Relaxed structures: Hf3Zr2C4N

One point defect at a time was put into Hf3Zr2C4N: C vacancy (next to 6 Hf); Hf vacancy (site 1 of 2). The perfect cell has 30 atoms. Its lattice was held, and the atoms relaxed.

A neutral C vacancy (next to 6 Hf) in Hf3Zr2C4N (R-3m), 30-atom cell, relaxed in r2SCAN:
29
Lattice="-4.9315 -2.8472 0 0 -5.6944 0 1.6438 0.9491 13.3957" pbc="T T T"
C -3.287 -1.898 1.337
C 0 -1.898 1.337
Hf -3.36 -3.753 2.709
Hf 0.075 -3.753 2.709
Hf -1.643 -1.033 2.709
C -3.294 -5.698 4.005
C -1.644 -2.839 4.006
C 0.007 -0.004 4.006
Zr -1.643 -4.745 5.307
Zr -3.287 -1.898 5.354
Zr 0 -1.897 5.354
N -1.643 -6.642 6.699
N -3.287 -3.796 6.699
N -0.001 -3.797 6.701
Zr -3.288 -5.695 8.07
Zr -0.002 -5.69 8.07
Zr -1.641 -2.851 8.07
C -1.645 -4.746 9.368
C -3.286 -1.899 9.367
C 0 -1.896 9.367
Hf -3.288 -3.797 10.706
Hf -0.001 -3.797 10.749
Hf -1.644 -0.95 10.706
C -3.282 -5.691 12.079
C -1.65 -2.844 12.078
C 0 -0.007 12.078
Hf -1.721 -4.79 13.347
Hf -3.213 -1.942 13.347
Hf -0.001 -1.811 13.347

A neutral C vacancy (next to 6 Hf) in Hf3Zr2C4N (R-3m), 30-atom cell, relaxed in PBEsol (doubtful: it relaxed to a cell whose proportions differ from the given one's by over 8%):
29
Lattice="-4.8961 -2.8267 0 0 -5.6535 0 1.632 0.9422 13.2874" pbc="T T T"
C -3.264 -1.884 1.327
C 0 -1.884 1.327
Hf -3.33 -3.73 2.689
Hf 0.068 -3.73 2.689
Hf -1.631 -1.019 2.689
C -3.271 -5.657 3.973
C -1.632 -2.818 3.973
C 0.007 -0.004 3.973
Zr -1.632 -4.711 5.275
Zr -3.263 -1.885 5.318
Zr 0 -1.884 5.318
N -1.632 -6.594 6.645
N -3.262 -3.77 6.645
N -0.002 -3.77 6.646
Zr -3.264 -5.654 7.996
Zr -0.002 -5.65 7.996
Zr -1.63 -2.83 7.996
C -1.633 -4.712 9.293
C -3.263 -1.885 9.292
C 0 -1.883 9.292
Hf -3.265 -3.769 10.617
Hf -1.633 -0.943 10.617
Hf -0.001 -3.77 10.655
C -3.257 -5.65 11.981
C -1.639 -2.823 11.98
C 0 -0.008 11.98
Hf -1.702 -4.752 13.242
Hf -3.196 -1.925 13.242
Hf -0.001 -1.805 13.242

A neutral Hf vacancy (site 1 of 2) in Hf3Zr2C4N (R-3m), 30-atom cell, relaxed in r2SCAN (doubtful: the cell's symmetry or starting geometry may have kept it from a lower structure):
29
Lattice="-4.9315 -2.8472 0 0 -5.6944 0 1.6438 0.9491 13.3957" pbc="T T T"
C -3.287 -1.898 1.317
C -1.644 -4.745 1.37
C 0 -1.899 1.37
Hf -3.288 -3.811 2.647
Hf -0.013 -3.789 2.647
Hf -1.631 -0.942 2.65
C -3.287 -5.695 4.03
C -1.644 -2.847 4.03
C 0.001 0 4.03
Zr -3.297 -1.903 5.345
Zr -1.644 -4.734 5.36
Zr 0.01 -1.904 5.36
N -3.287 -3.799 6.636
N -0.002 -3.795 6.636
N -1.642 -0.948 6.663
Zr -3.245 -5.72 8.153
Zr -1.645 -2.798 8.153
Zr -0.042 -0.025 8.153
C -1.644 -4.633 9.284
C -3.385 -1.954 9.283
C 0.098 -1.954 9.284
Hf -3.288 -3.797 10.749
Hf 0 -3.796 10.749
C -3.395 -5.632 12.108
C -1.644 -2.971 12.108
C 0.108 0.062 12.109
Hf -1.644 -4.777 13.354
Hf -3.261 -1.883 13.354
Hf -0.028 -1.882 13.354

A neutral Hf vacancy (site 1 of 2) in Hf3Zr2C4N (R-3m), 30-atom cell, relaxed in PBEsol (doubtful: it relaxed to a cell whose proportions differ from the given one's by over 8%):
29
Lattice="-4.8961 -2.8267 0 0 -5.6535 0 1.632 0.9422 13.2874" pbc="T T T"
C -1.632 -4.711 1.344
C -3.264 -1.885 1.299
C 0 -1.884 1.344
Hf -3.264 -3.782 2.637
Hf -0.011 -3.762 2.637
Hf -1.62 -0.936 2.64
C -3.263 -5.654 3.995
C -1.632 -2.826 3.995
C -0.001 -0.001 3.995
Zr -1.632 -4.701 5.321
Zr -3.272 -1.889 5.309
Zr 0.009 -1.889 5.321
N -3.264 -3.77 6.602
N -0.001 -3.768 6.602
N -1.63 -0.941 6.622
Zr -3.225 -5.677 8.064
Zr -1.633 -2.781 8.064
Zr -0.039 -0.023 8.064
C -1.632 -4.615 9.223
C -3.348 -1.933 9.223
C 0.084 -1.933 9.223
Hf -3.264 -3.77 10.648
Hf 0 -3.768 10.648
C -3.356 -5.601 11.996
C -1.632 -2.932 11.996
C 0.091 0.053 11.997
Hf -1.632 -4.737 13.257
Hf -3.242 -1.872 13.258
Hf -0.022 -1.871 13.257
